Relaxed structures: CaNi2SiAs

Films of CaNi2SiAs with (100) faces were cut to different thicknesses. Each has the bulk's composition, and bare surfaces. The in-plane lattice was held at the bulk's, and all atoms relaxed.

The (100) surface of CaNi2SiAs (I4mm), 4.0 Å film, relaxed in r2SCAN:
10
Lattice="3.9945 0 0 0 9.765 0 0 0 14.9868" pbc="T T F"
As 1.997 1.213 6.19
Si 1.997 8.4 6.493
Ni 0 2.255 6.643
Ca 1.997 5.018 6.609
Ni 0 7.538 6.972
Ni 1.997 2.656 8.015
Ni 1.997 7.137 8.344
Ca 0 0.136 8.378
Si 0 3.518 8.494
As 0 6.096 8.797

The (100) surface of CaNi2SiAs (I4mm), 4.0 Å film, relaxed in PBEsol:
10
Lattice="3.9735 0 0 0 9.6936 0 0 0 14.9868" pbc="T T F"
As 1.987 1.203 6.186
Si 1.987 8.352 6.481
Ni 0 2.245 6.645
Ca 1.987 4.974 6.613
Ni 0 7.472 6.96
Ni 1.987 2.625 8.027
Ni 1.987 7.092 8.342
Ca 0 0.128 8.374
Si 0 3.505 8.506
As 0 6.05 8.801

The (100) surface of CaNi2SiAs (I4mm), 6.0 Å film, relaxed in r2SCAN:
15
Lattice="3.9945 0 0 0 9.765 0 0 0 16.9736" pbc="T T F"
As 1.997 1.266 6.263
Ca 1.997 4.776 6.476
Si 1.997 8.519 6.46
Ni 0 2.316 6.736
Ni 0 7.577 6.858
Ca 0 0.099 8.487
Ni 1.997 2.469 8.487
Si 0 3.573 8.487
As 0 6 8.487
Ni 1.997 7.346 8.487
Ni 0 7.577 10.116
Ni 0 2.316 10.238
Ca 1.997 4.776 10.498
Si 1.997 8.519 10.514
As 1.997 1.266 10.711

The (100) surface of CaNi2SiAs (I4mm), 6.0 Å film, relaxed in PBEsol:
15
Lattice="3.9735 0 0 0 9.6936 0 0 0 16.9736" pbc="T T F"
As 1.987 1.267 6.261
Ca 1.987 4.747 6.489
Si 1.987 8.462 6.462
Ni 0 2.303 6.728
Ni 0 7.511 6.85
Ca 0 0.092 8.487
Ni 1.987 2.43 8.487
Si 0 3.546 8.487
As 0 5.958 8.487
Ni 1.987 7.287 8.487
Ni 0 7.511 10.124
Ni 0 2.303 10.245
Ca 1.987 4.747 10.485
Si 1.987 8.462 10.512
As 1.987 1.267 10.712

The (100) surface of CaNi2SiAs (I4mm), 7.9 Å film, relaxed in r2SCAN:
20
Lattice="3.9945 0 0 0 9.765 0 0 0 18.9604" pbc="T T F"
As 1.997 1.307 6.276
Si 1.997 8.465 6.401
Ca 1.997 4.849 6.494
Ni 0 7.509 6.745
Ni 0 2.343 6.76
Ca 0 0.019 8.402
Ni 1.997 2.481 8.416
Ni 1.997 7.354 8.434
As 0 6.056 8.507
Si 0 3.584 8.559
Si 1.997 8.467 10.401
As 1.997 1.173 10.453
Ni 0 2.471 10.527
Ni 0 7.364 10.545
Ca 1.997 4.902 10.558
Ni 1.997 2.627 12.215
Ni 1.997 7.226 12.2
Ca 0 9.731 12.466
Si 0 3.582 12.559
As 0 6.19 12.684

The (100) surface of CaNi2SiAs (I4mm), 7.9 Å film, relaxed in PBEsol:
20
Lattice="3.9735 0 0 0 9.6936 0 0 0 18.9604" pbc="T T F"
As 1.987 1.298 6.281
Si 1.987 8.42 6.412
Ca 1.987 4.81 6.515
Ni 0 7.449 6.747
Ni 0 2.332 6.757
Ca 0 0.016 8.412
Ni 1.987 2.449 8.421
Ni 1.987 7.295 8.435
As 0 6.018 8.519
Si 0 3.56 8.566
As 1.987 1.171 10.441
Si 1.987 8.407 10.394
Ni 0 2.448 10.526
Ca 1.987 4.863 10.549
Ni 0 7.295 10.54
Ni 1.987 2.602 12.213
Ni 1.987 7.179 12.203
Ca 0 9.657 12.445
Si 0 3.574 12.548
As 0 6.145 12.68
